Relaxed structures: Zn3Ta2O8

In Zn3Ta2O8, one Zn atom in 6 (site 1 of 2) was replaced by Ge or Bi. All runs used one cell of 26 atoms, in which the atoms and the lattice relaxed.

Zn3Ta2O8 (C2/c), relaxed in HISS:
{"group": "C2/c", "cell": {"a": 8.82, "b": 8.392, "c": 9.504, "beta": 115.81}, "sites": [["O", "8f", 0.0384, 0.1009, 0.1034], ["O", "8f", 0.0525, 0.3623, 0.5888], ["O", "8f", 0.1492, 0.1329, 0.8534], ["O", "8f", 0.1983, 0.3761, 0.3555], ["Ta", "8f", 0.0797, 0.142, 0.6264], ["Zn", "4e", 0, 0.2387, 0.25], ["Zn", "8f", 0.1586, 0.4793, 0.9966]]}

Ge substituting for Zn (site 1 of 2) in Zn3Ta2O8 (C2/c), 1 in 6, relaxed in HSE06:
{"group": "C2", "cell": {"a": 9.108, "b": 8.425, "c": 9.445, "beta": 113.81}, "sites": [["Ge", "2a", 0, 0.2523, 0], ["O", "4c", 0.0171, 0.1009, 0.8533], ["O", "4c", 0.0401, 0.6336, 0.83], ["O", "4c", 0.0483, 0.3595, 0.339], ["O", "4c", 0.0562, 0.9005, 0.361], ["O", "4c", 0.1428, 0.1333, 0.6024], ["O", "4c", 0.1524, 0.865, 0.0965], ["O", "4c", 0.1966, 0.6256, 0.6045], ["O", "4c", 0.2411, 0.3844, 0.144], ["Ta", "4c", 0.0646, 0.8546, 0.8677], ["Ta", "4c", 0.0897, 0.1407, 0.3817], ["Zn", "2b", 0, 0.7601, 0.5], ["Zn", "4c", 0.1587, 0.4732, 0.7516], ["Zn", "4c", 0.1647, 0.5223, 0.2612]]}

Ge substituting for Zn (site 1 of 2) in Zn3Ta2O8 (C2/c), 1 in 6, relaxed in PBEsol:
{"group": "C2", "cell": {"a": 9.064, "b": 8.385, "c": 9.423, "beta": 114.13}, "sites": [["Ge", "2a", 0, 0.2569, 0], ["O", "4c", 0.0204, 0.1013, 0.8527], ["O", "4c", 0.0416, 0.6314, 0.8332], ["O", "4c", 0.0493, 0.3619, 0.3411], ["O", "4c", 0.0565, 0.8984, 0.3619], ["O", "4c", 0.1435, 0.1334, 0.6045], ["O", "4c", 0.1536, 0.8657, 0.0987], ["O", "4c", 0.1951, 0.6252, 0.6044], ["O", "4c", 0.2367, 0.3831, 0.142], ["Ta", "4c", 0.0655, 0.8545, 0.8686], ["Ta", "4c", 0.0891, 0.1404, 0.3815], ["Zn", "2b", 0, 0.7597, 0.5], ["Zn", "4c", 0.1586, 0.4743, 0.7507], ["Zn", "4c", 0.1646, 0.5221, 0.262]]}

Ge substituting for Zn (site 1 of 2) in Zn3Ta2O8 (C2/c), 1 in 6, relaxed in r2SCAN:
{"group": "C2", "cell": {"a": 9.113, "b": 8.378, "c": 9.403, "beta": 114.01}, "sites": [["Ge", "2a", 0, 0.255, 0], ["O", "4c", 0.0179, 0.1025, 0.8542], ["O", "4c", 0.0417, 0.631, 0.8326], ["O", "4c", 0.0511, 0.3623, 0.3426], ["O", "4c", 0.0585, 0.8995, 0.3625], ["O", "4c", 0.1433, 0.1349, 0.6048], ["O", "4c", 0.1539, 0.8641, 0.0983], ["O", "4c", 0.1946, 0.6251, 0.604], ["O", "4c", 0.2417, 0.3827, 0.1471], ["Ta", "4c", 0.0653, 0.8538, 0.8681], ["Ta", "4c", 0.0919, 0.1414, 0.3831], ["Zn", "2b", 0, 0.7604, 0.5], ["Zn", "4c", 0.1577, 0.4715, 0.75], ["Zn", "4c", 0.1643, 0.5236, 0.261]]}

Ge substituting for Zn (site 1 of 2) in Zn3Ta2O8 (C2/c), 1 in 6, relaxed in r2SCAN+D3(BJ):
{"group": "C2", "cell": {"a": 9.101, "b": 8.336, "c": 9.363, "beta": 114.1}, "sites": [["Ge", "2a", 0, 0.2572, 0], ["O", "4c", 0.019, 0.1035, 0.8546], ["O", "4c", 0.0432, 0.6295, 0.8347], ["O", "4c", 0.0528, 0.3638, 0.3445], ["O", "4c", 0.0597, 0.8987, 0.3629], ["O", "4c", 0.1431, 0.1359, 0.6059], ["O", "4c", 0.1542, 0.8633, 0.0992], ["O", "4c", 0.1941, 0.6247, 0.6035], ["O", "4c", 0.2416, 0.3814, 0.1478], ["Ta", "4c", 0.0656, 0.8534, 0.8684], ["Ta", "4c", 0.0924, 0.1419, 0.3834], ["Zn", "2b", 0, 0.76, 0.5], ["Zn", "4c", 0.1573, 0.4704, 0.7489], ["Zn", "4c", 0.164, 0.5248, 0.2602]]}

Ge substituting for Zn (site 1 of 2) in Zn3Ta2O8 (C2/c), 1 in 6, relaxed in HISS:
{"group": "C2", "cell": {"a": 9.066, "b": 8.387, "c": 9.396, "beta": 113.79}, "sites": [["Ge", "2a", 0, 0.2524, 0], ["O", "4c", 0.0162, 0.1013, 0.8537], ["O", "4c", 0.0399, 0.6331, 0.8301], ["O", "4c", 0.0489, 0.3599, 0.3393], ["O", "4c", 0.0572, 0.9005, 0.3617], ["O", "4c", 0.1426, 0.1335, 0.6029], ["O", "4c", 0.1527, 0.8651, 0.0964], ["O", "4c", 0.1963, 0.6255, 0.6046], ["O", "4c", 0.2432, 0.3841, 0.1465], ["Ta", "4c", 0.0637, 0.8542, 0.8669], ["Ta", "4c", 0.0899, 0.1412, 0.3819], ["Zn", "2b", 0, 0.7596, 0.5], ["Zn", "4c", 0.1583, 0.4732, 0.7514], ["Zn", "4c", 0.1648, 0.5223, 0.2611]]}

Bi substituting for Zn (site 1 of 2) in Zn3Ta2O8 (C2/c), 1 in 6, spin-polarized, relaxed in HSE06:
{"group": "C2", "cell": {"a": 8.974, "b": 8.354, "c": 9.664, "beta": 110.7}, "sites": [["Bi", "2a", 0, 0.305, 0], ["O", "4c", 0.0019, 0.0958, 0.8386], ["O", "4c", 0.031, 0.6326, 0.8293], ["O", "4c", 0.0473, 0.3579, 0.342], ["O", "4c", 0.0539, 0.8902, 0.3592], ["O", "4c", 0.1386, 0.1289, 0.5942], ["O", "4c", 0.1516, 0.8662, 0.084], ["O", "4c", 0.195, 0.619, 0.608], ["O", "4c", 0.2438, 0.3929, 0.1518], ["Ta", "4c", 0.0553, 0.8579, 0.8617], ["Ta", "4c", 0.0884, 0.1362, 0.3785], ["Zn", "2b", 0, 0.7492, 0.5], ["Zn", "4c", 0.1607, 0.4689, 0.7616], ["Zn", "4c", 0.1725, 0.5264, 0.2837]]}

Bi substituting for Zn (site 1 of 2) in Zn3Ta2O8 (C2/c), 1 in 6, spin-polarized, relaxed in PBEsol:
{"group": "C2", "cell": {"a": 8.981, "b": 8.29, "c": 9.603, "beta": 110.68}, "sites": [["Bi", "2a", 0, 0.3051, 0], ["O", "4c", 0.0045, 0.0986, 0.8402], ["O", "4c", 0.0297, 0.6296, 0.8328], ["O", "4c", 0.049, 0.3605, 0.3438], ["O", "4c", 0.0549, 0.8894, 0.3603], ["O", "4c", 0.1386, 0.1307, 0.5963], ["O", "4c", 0.1537, 0.8675, 0.0854], ["O", "4c", 0.1931, 0.6182, 0.6091], ["O", "4c", 0.244, 0.3908, 0.1528], ["Ta", "4c", 0.0551, 0.8575, 0.8624], ["Ta", "4c", 0.0906, 0.136, 0.3795], ["Zn", "2b", 0, 0.7475, 0.5], ["Zn", "4c", 0.159, 0.4675, 0.7622], ["Zn", "4c", 0.1735, 0.5274, 0.2838]]}

Bi substituting for Zn (site 1 of 2) in Zn3Ta2O8 (C2/c), 1 in 6, spin-polarized, relaxed in r2SCAN:
{"group": "C2", "cell": {"a": 8.982, "b": 8.293, "c": 9.631, "beta": 110.59}, "sites": [["Bi", "2a", 0, 0.3073, 0], ["O", "4c", 0.002, 0.0975, 0.8391], ["O", "4c", 0.0315, 0.6298, 0.8318], ["O", "4c", 0.0492, 0.3605, 0.3448], ["O", "4c", 0.0556, 0.8888, 0.3602], ["O", "4c", 0.1387, 0.1306, 0.5956], ["O", "4c", 0.1532, 0.8656, 0.0846], ["O", "4c", 0.1931, 0.6181, 0.6083], ["O", "4c", 0.2445, 0.3922, 0.1549], ["Ta", "4c", 0.0563, 0.8574, 0.8621], ["Ta", "4c", 0.0908, 0.1365, 0.3796], ["Zn", "2b", 0, 0.7481, 0.5], ["Zn", "4c", 0.1602, 0.4662, 0.7616], ["Zn", "4c", 0.1725, 0.529, 0.2849]]}

Bi substituting for Zn (site 1 of 2) in Zn3Ta2O8 (C2/c), 1 in 6, spin-polarized, relaxed in r2SCAN+D3(BJ):
{"group": "C2", "cell": {"a": 8.974, "b": 8.244, "c": 9.589, "beta": 110.53}, "sites": [["Bi", "2a", 0, 0.31, 0], ["O", "4c", 0.0023, 0.0985, 0.8396], ["O", "4c", 0.0324, 0.6283, 0.8335], ["O", "4c", 0.0503, 0.362, 0.3464], ["O", "4c", 0.0568, 0.8878, 0.3605], ["O", "4c", 0.1383, 0.1317, 0.5963], ["O", "4c", 0.1536, 0.8646, 0.0851], ["O", "4c", 0.1928, 0.6175, 0.6082], ["O", "4c", 0.2448, 0.3919, 0.1561], ["Ta", "4c", 0.0568, 0.8572, 0.8624], ["Ta", "4c", 0.0914, 0.1368, 0.3798], ["Zn", "2b", 0, 0.7471, 0.5], ["Zn", "4c", 0.1601, 0.4644, 0.761], ["Zn", "4c", 0.1722, 0.5308, 0.2851]]}

Bi substituting for Zn (site 1 of 2) in Zn3Ta2O8 (C2/c), 1 in 6, spin-polarized, relaxed in HISS:
{"group": "C2", "cell": {"a": 8.922, "b": 8.308, "c": 9.637, "beta": 110.65}, "sites": [["Bi", "2a", 0, 0.3057, 0], ["O", "4c", 0.0011, 0.0957, 0.8382], ["O", "4c", 0.0316, 0.6319, 0.8294], ["O", "4c", 0.047, 0.3583, 0.3422], ["O", "4c", 0.0538, 0.8899, 0.3588], ["O", "4c", 0.1386, 0.1283, 0.5941], ["O", "4c", 0.1518, 0.8664, 0.084], ["O", "4c", 0.1948, 0.6194, 0.6077], ["O", "4c", 0.2441, 0.3928, 0.1535], ["Ta", "4c", 0.0559, 0.8575, 0.8619], ["Ta", "4c", 0.0878, 0.1363, 0.3784], ["Zn", "2b", 0, 0.7495, 0.5], ["Zn", "4c", 0.1613, 0.4693, 0.7607], ["Zn", "4c", 0.1721, 0.5265, 0.2843]]}
